La2NiP (Pnma)

This crystal was built from La2NiSb (Pnma) by replacing Sb by P.

Method
We optimised the atoms and lattice with plane-wave r2SCAN, keeping the symmetry. For comparison we relaxed it with the hybrid HSE06, PBEsol and the machine-learned potential SevenNet-0.

Computing times, on virtual CPUs of a shared AMD EPYC server
Method | k-points | One run
r2SCAN | 4×7×3 | 2 min on 1 CPU
PBEsol | 4×7×3 | 92 s on 1 CPU
r2SCAN (second run) | 4×7×3 | 72 s on 1 CPU
HSE06 | 4×7×3 | 67 s on 8 CPUs
HSE12 | 4×7×3 | 90 s on 8 CPUs
SevenNet-0 | n/a | under 1 s on 1 CPU
PBEsol+DMFT (w2dynamics) | 8×4×4 | not given
One run is the wall time to compute the 16-atom cell from scratch, at fixed geometry with those k-points, plus any analysis of its bands, orbitals and charges, which differs between methods. DMFT's k-points and times are for primitive cells, which can have fewer atoms, and one run covers its bands and all the iterations of its loop.

The properties listed below are for a state with no moment on Ni. The formation energy's elemental references include orthorhombic P. HSE06 tends to make a metal's bands too wide and its moments too large, so a GGA is often nearer to measurement. The density of states is a broadened average over interpolated bands, and can be 20% or more from the value at the Fermi level itself.

Structure
The crystal is orthorhombic, Pnma (No. 62), with a = 7.740 Å, b = 4.309 Å, c = 11.321 Å. Its sites are Ni 4c (0.415, 1/4, 0.4752); P 4c (0.185, 1/4, 0.3374); La 4c (0.034, 1/4, 0.7893), 4c (0.304, 1/4, 0.0426).

Properties
Property | r2SCAN | HSE06 | PBEsol | SevenNet-0
Formation energy (eV/atom) | −1.008 | −1.006 | −0.937 | −0.913
Volume per atom (Å³) | 23.60 | 23.54 | 22.47 | 23.90
Bulk modulus (GPa) | 67 | n/a | 72 | 56
Density of states within 0.4 eV of E_F (states/eV per atom) | 0.69 | 0.54 | 0.76 | n/a
Shear modulus (GPa) | 32 | n/a | 32 | 16
Debye temperature from elasticity (K) | 256 | n/a | 258 | 184
Highest phonon at Γ (cm⁻¹) | n/a | n/a | 283 | 263

It has no band gap in r2SCAN. It has none in HSE06 or HSE12 either. Dynamical mean-field theory (PBEsol+DMFT in w2dynamics; U = 8.5 eV and J = 0.93 eV on Ni d; a static U of 2 eV on P p; no 4f states) describes the paramagnet at 600 K. Such results depend on U and J, and some true Mott insulators stay metals. The paramagnet is a Fermi liquid. It has a mass enhancement of 1.1 and no large unscreened d moment.

Stability
At 0 K, PBEsol finds no imaginary vibration at the zone centre.